Relaxed structures: LiCl

In LiCl, every Li atom was replaced by Na or Rb. Each began in the structure of LiCl, and the atoms and the lattice relaxed within its symmetry.

NaCl (Fm-3m), relaxed in LAK (VASP):
{"group": "Fm-3m", "cell": {"a": 5.547}, "sites": [["Cl", "4b", 0, 0, 0.5], ["Na", "4a", 0, 0, 0]]}

RbCl (Fm-3m), relaxed in PBE (GPAW):
{"group": "Fm-3m", "cell": {"a": 6.678}, "sites": [["Cl", "4b", 0, 0, 0.5], ["Rb", "4a", 0, 0, 0]]}

RbCl (Fm-3m), relaxed in PBE+D4 (CP2K):
{"group": "Fm-3m", "cell": {"a": 6.666}, "sites": [["Cl", "4b", 0, 0, 0.5], ["Rb", "4a", 0, 0, 0]]}
